Crystal record: Cd2Be3S5 (I-4m2)

Cd2Be3S5 was derived from Cd2Zn3Te5 (I-4m2; itself made from ZnTe by substitution) by replacing Zn by Be, then replacing Te by S.

How was it computed?
We optimised the atoms and lattice with plane-wave HSE06 in VASP, keeping the symmetry. For comparison we relaxed it with r2SCAN (VASP) and the machine-learned potential MACE-MPA-0.

Computing times, on virtual CPUs of a shared AMD EPYC server
Method | k-points | One run
HSE06 (VASP) | 4×4×4 | 10 min on 16 CPUs
r2SCAN (VASP) | 7×7×7 | 3.5 min on 2 CPUs
MS0 (VASP) | 7×7×7 | 6.4 min on 1 CPU
revTPSS (VASP) | 7×7×7 | 15 min on 1 CPU
HSE12s (VASP) | 4×4×4 | 7.4 min on 16 CPUs
MACE-MPA-0 | n/a | under 1 s on 1 CPU
One run is the wall time to compute the 10-atom cell from scratch, at fixed geometry with those k-points, plus any analysis of its bands, orbitals and charges, which differs between methods. Semilocal runs correct the energies, forces and stresses of HSE06 (VASP) for a coarse k-mesh, and a single run's time leaves them out.

The formation energy's elemental references include the S8 molecule. The HSE06 k-mesh is coarse, which can put its gap about 0.05 eV off.

What does the calculation predict?
Property | Method and value
Band gap (eV) | HSE06 gives 3.51, r2SCAN gives 2.91
Formation energy (eV/atom) | HSE06 gives −0.907, r2SCAN gives −0.967, MACE-MPA-0 gives −0.811
Volume per atom (Å³) | HSE06 gives 18.21, r2SCAN gives 18.33, MACE-MPA-0 gives 18.39
Bulk modulus (GPa) | MACE-MPA-0 gives 69
Harmonic-mean electron mass (m_e) | HSE06 gives 0.268, r2SCAN gives 0.273
Harmonic-mean hole mass (m_e) | HSE06 gives 0.50, r2SCAN gives 0.51

In HSE06 the gap is direct; the valence edge is mainly S p; the conduction edge is mainly S s and Cd s.

What is known of its stability?
At 0 K, MACE-MPA-0 finds no imaginary vibration in a supercell of 40 atoms.

Where are the atoms?
{"space_group": "I-4m2 (No. 119)", "abc_angstrom": [3.644, 3.644, 27.431], "angles": [90, 90, 90], "sites": [["Be", "2b", 0, 0, 0.5], ["Be", "4e", 0, 0, 0.2922], ["Cd", "4e", 0, 0, 0.104], ["S", "4f", 0.5, 0, 0.0412], ["S", "4f", 0, 0.5, 0.1668], ["S", "2d", 0.5, 0, 0.25]]}

Be has 4 S at 2.14 to 2.16 Å; Cd has 4 S at 2.51 Å.